Relaxed structures: Ta4TiC5

In Ta4TiC5, one C atom in 20 (site 2 of 3) was replaced by B, Si or P. All runs used one cell of 40 atoms, in which the atoms and the lattice relaxed.

B substituting for C (site 2 of 3) in Ta4TiC5 (R-3m), 1 in 20, relaxed in r2SCAN:
{"group": "R3m", "cell": {"a": 6.291, "c": 38.428}, "sites": [["B", "3a", 0, 0, 0.9007], ["C", "3a", 0, 0, 0.0992], ["C", "3a", 0, 0, 0.3012], ["C", "3a", 0, 0, 0.4996], ["C", "3a", 0, 0, 0.6993], ["C", "9b", 0, 0.5, 0.9006], ["C", "9b", 0.0001, 0.5, 0.6993], ["C", "9b", 0.0001, 0.5001, 0.0993], ["C", "9b", 0.001, 0.5005, 0.3009], ["C", "9b", 0.1669, 0.3339, 0.8332], ["Ta", "3a", 0, 0, 0.2001], ["Ta", "3a", 0, 0, 0.3988], ["Ta", "3a", 0, 0, 0.6013], ["Ta", "3a", 0, 0, 0.7997], ["Ta", "9b", 0.001, 0.5005, 0.2001], ["Ta", "9b", 0.0012, 0.5006, 0.7996], ["Ta", "9b", 0.1668, 0.3335, 0.7322], ["Ta", "9b", 0.1673, 0.3346, 0.9347], ["Ti", "3a", 0, 0, 0.0001], ["Ti", "9b", 0.1671, 0.3342, 0.3335]]}

B substituting for C (site 2 of 3) in Ta4TiC5 (R-3m), 1 in 20, relaxed in PBEsol:
{"group": "R3m", "cell": {"a": 6.257, "c": 38.202}, "sites": [["B", "3a", 0, 0, 0.0993], ["C", "3a", 0, 0, 0.3009], ["C", "3a", 0, 0, 0.5004], ["C", "3a", 0, 0, 0.6985], ["C", "3a", 0, 0, 0.9009], ["C", "9b", 0.0004, 0.5002, 0.5001], ["C", "9b", 0.1667, 0.3333, 0.2341], ["C", "9b", 0.1667, 0.3334, 0.4326], ["C", "9b", 0.1667, 0.3335, 0.6343], ["C", "9b", 0.167, 0.334, 0.0322], ["Ta", "3a", 0, 0, 0.2003], ["Ta", "3a", 0, 0, 0.3986], ["Ta", "3a", 0, 0, 0.6013], ["Ta", "3a", 0, 0, 0.7998], ["Ta", "9b", 0.0022, 0.5011, 0.3984], ["Ta", "9b", 0.1667, 0.3334, 0.9347], ["Ta", "9b", 0.167, 0.3341, 0.5338], ["Ta", "9b", 0.1678, 0.3357, 0.1334], ["Ti", "3a", 0, 0, 0.9999], ["Ti", "9b", 0.001, 0.5005, 0.9998]]}

B substituting for C (site 2 of 3) in Ta4TiC5 (R-3m), 1 in 20, relaxed in HSE06:
{"group": "R3m", "cell": {"a": 6.269, "c": 38.294}, "sites": [["B", "3a", 0, 0, 0.0993], ["C", "3a", 0, 0, 0.3009], ["C", "3a", 0, 0, 0.5004], ["C", "3a", 0, 0, 0.6985], ["C", "3a", 0, 0, 0.9008], ["C", "9b", 0.0006, 0.5003, 0.5001], ["C", "9b", 0.1667, 0.3334, 0.4326], ["C", "9b", 0.1667, 0.3335, 0.2341], ["C", "9b", 0.1667, 0.3335, 0.6343], ["C", "9b", 0.1671, 0.3343, 0.0321], ["Ta", "3a", 0, 0, 0.2004], ["Ta", "3a", 0, 0, 0.3988], ["Ta", "3a", 0, 0, 0.6011], ["Ta", "3a", 0, 0, 0.7997], ["Ta", "9b", 0.0001, 0.5001, 0.6011], ["Ta", "9b", 0.0017, 0.5008, 0.3986], ["Ta", "9b", 0.1672, 0.3344, 0.5339], ["Ta", "9b", 0.1674, 0.3349, 0.1332], ["Ti", "3a", 0, 0, 0.9999], ["Ti", "9b", 0.0009, 0.5005, 0.9999]]}

Si substituting for C (site 2 of 3) in Ta4TiC5 (R-3m), 1 in 20, relaxed in r2SCAN:
{"group": "R3m", "cell": {"a": 6.335, "c": 38.712}, "sites": [["C", "3a", 0, 0, 0.3003], ["C", "3a", 0, 0, 0.5037], ["C", "3a", 0, 0, 0.6966], ["C", "3a", 0, 0, 0.901], ["C", "9b", 0.0016, 0.5008, 0.5007], ["C", "9b", 0.0019, 0.5009, 0.9012], ["C", "9b", 0.1672, 0.3343, 0.0319], ["C", "9b", 0.1673, 0.3345, 0.6334], ["C", "9b", 0.1673, 0.3346, 0.4324], ["Si", "3a", 0, 0, 0.1002], ["Ta", "3a", 0, 0, 0.2008], ["Ta", "3a", 0, 0, 0.399], ["Ta", "3a", 0, 0, 0.601], ["Ta", "3a", 0, 0, 0.7998], ["Ta", "9b", 0.0035, 0.5018, 0.2008], ["Ta", "9b", 0.0157, 0.5078, 0.3958], ["Ta", "9b", 0.1674, 0.3347, 0.9348], ["Ta", "9b", 0.1799, 0.3597, 0.136], ["Ti", "3a", 0, 0, 0.9992], ["Ti", "9b", 0.0034, 0.5017, 0.9991]]}

Si substituting for C (site 2 of 3) in Ta4TiC5 (R-3m), 1 in 20, relaxed in PBEsol:
{"group": "R3m", "cell": {"a": 6.3, "c": 38.483}, "sites": [["C", "3a", 0, 0, 0.3005], ["C", "3a", 0, 0, 0.5035], ["C", "3a", 0, 0, 0.6962], ["C", "3a", 0, 0, 0.9011], ["C", "9b", 0.0013, 0.5007, 0.5006], ["C", "9b", 0.0016, 0.5008, 0.9013], ["C", "9b", 0.1671, 0.3342, 0.0316], ["C", "9b", 0.1671, 0.3343, 0.4324], ["C", "9b", 0.1672, 0.3344, 0.6337], ["Si", "3a", 0, 0, 0.0999], ["Ta", "3a", 0, 0, 0.2008], ["Ta", "3a", 0, 0, 0.3989], ["Ta", "3a", 0, 0, 0.6012], ["Ta", "3a", 0, 0, 0.7998], ["Ta", "9b", 0.0023, 0.5012, 0.201], ["Ta", "9b", 0.0168, 0.5084, 0.3956], ["Ta", "9b", 0.1674, 0.3347, 0.9349], ["Ta", "9b", 0.1792, 0.3584, 0.1361], ["Ti", "3a", 0, 0, 0.9992], ["Ti", "9b", 0.0036, 0.5018, 0.9991]]}

Si substituting for C (site 2 of 3) in Ta4TiC5 (R-3m), 1 in 20, relaxed in HSE06:
{"group": "R3m", "cell": {"a": 6.313, "c": 38.577}, "sites": [["C", "3a", 0, 0, 0.0989], ["C", "3a", 0, 0, 0.3036], ["C", "3a", 0, 0, 0.4964], ["C", "3a", 0, 0, 0.6994], ["C", "9b", 0.0008, 0.5004, 0.3018], ["C", "9b", 0.0012, 0.5006, 0.901], ["C", "9b", 0.0014, 0.5007, 0.6996], ["C", "9b", 0.1675, 0.335, 0.8327], ["C", "9b", 0.1677, 0.3354, 0.4321], ["Si", "3a", 0, 0, 0.8997], ["Ta", "3a", 0, 0, 0.2005], ["Ta", "3a", 0, 0, 0.3991], ["Ta", "3a", 0, 0, 0.6008], ["Ta", "3a", 0, 0, 0.799], ["Ta", "9b", 0.0014, 0.5007, 0.3985], ["Ta", "9b", 0.0268, 0.5134, 0.1973], ["Ta", "9b", 0.1686, 0.3373, 0.1325], ["Ta", "9b", 0.1745, 0.349, 0.9375], ["Ti", "3a", 0, 0, 0.0008], ["Ti", "9b", 0.1684, 0.3368, 0.3342]]}

P substituting for C (site 2 of 3) in Ta4TiC5 (R-3m), 1 in 20, relaxed in r2SCAN:
{"group": "R3m", "cell": {"a": 6.33, "c": 38.706}, "sites": [["C", "3a", 0, 0, 0.3003], ["C", "3a", 0, 0, 0.5042], ["C", "3a", 0, 0, 0.6965], ["C", "3a", 0, 0, 0.9009], ["C", "9b", 0.0007, 0.5003, 0.5004], ["C", "9b", 0.0021, 0.5011, 0.9012], ["C", "9b", 0.1667, 0.3334, 0.032], ["C", "9b", 0.1673, 0.3346, 0.6335], ["C", "9b", 0.1675, 0.335, 0.4323], ["P", "3a", 0, 0, 0.1005], ["Ta", "3a", 0, 0, 0.2008], ["Ta", "3a", 0, 0, 0.3991], ["Ta", "3a", 0, 0, 0.6009], ["Ta", "3a", 0, 0, 0.7995], ["Ta", "9b", 0.004, 0.502, 0.2007], ["Ta", "9b", 0.0169, 0.5084, 0.3957], ["Ta", "9b", 0.1672, 0.3344, 0.935], ["Ta", "9b", 0.1818, 0.3636, 0.136], ["Ti", "3a", 0, 0, 0.9994], ["Ti", "9b", 0.0018, 0.5009, 0.9992]]}

P substituting for C (site 2 of 3) in Ta4TiC5 (R-3m), 1 in 20, relaxed in PBEsol:
{"group": "R3m", "cell": {"a": 6.295, "c": 38.46}, "sites": [["C", "3a", 0, 0, 0.3005], ["C", "3a", 0, 0, 0.5039], ["C", "3a", 0, 0, 0.6961], ["C", "3a", 0, 0, 0.901], ["C", "9b", 0.0005, 0.5003, 0.5004], ["C", "9b", 0.0019, 0.501, 0.9012], ["C", "9b", 0.1668, 0.3336, 0.0318], ["C", "9b", 0.1672, 0.3344, 0.6337], ["C", "9b", 0.1673, 0.3346, 0.4323], ["P", "3a", 0, 0, 0.1002], ["Ta", "3a", 0, 0, 0.2007], ["Ta", "3a", 0, 0, 0.3989], ["Ta", "3a", 0, 0, 0.6011], ["Ta", "3a", 0, 0, 0.7996], ["Ta", "9b", 0.003, 0.5015, 0.2008], ["Ta", "9b", 0.0174, 0.5087, 0.3957], ["Ta", "9b", 0.1671, 0.3342, 0.935], ["Ta", "9b", 0.1805, 0.361, 0.136], ["Ti", "3a", 0, 0, 0.9994], ["Ti", "9b", 0.002, 0.501, 0.9992]]}

P substituting for C (site 2 of 3) in Ta4TiC5 (R-3m), 1 in 20, relaxed in HSE06:
{"group": "R3m", "cell": {"a": 6.307, "c": 38.577}, "sites": [["C", "3a", 0, 0, 0.3005], ["C", "3a", 0, 0, 0.5042], ["C", "3a", 0, 0, 0.6963], ["C", "3a", 0, 0, 0.901], ["C", "9b", 0, 0.5, 0.6984], ["C", "9b", 0.0007, 0.5004, 0.5004], ["C", "9b", 0.0022, 0.5011, 0.9012], ["C", "9b", 0.1674, 0.3349, 0.6337], ["C", "9b", 0.1674, 0.3349, 0.4322], ["P", "3a", 0, 0, 0.1005], ["Ta", "3a", 0, 0, 0.201], ["Ta", "3a", 0, 0, 0.3993], ["Ta", "3a", 0, 0, 0.6007], ["Ta", "3a", 0, 0, 0.7992], ["Ta", "9b", 0.0046, 0.5023, 0.2006], ["Ta", "9b", 0.0169, 0.5085, 0.3957], ["Ta", "9b", 0.1673, 0.3345, 0.9351], ["Ta", "9b", 0.1819, 0.3638, 0.136], ["Ti", "3a", 0, 0, 0.9994], ["Ti", "9b", 0.0017, 0.5008, 0.9993]]}
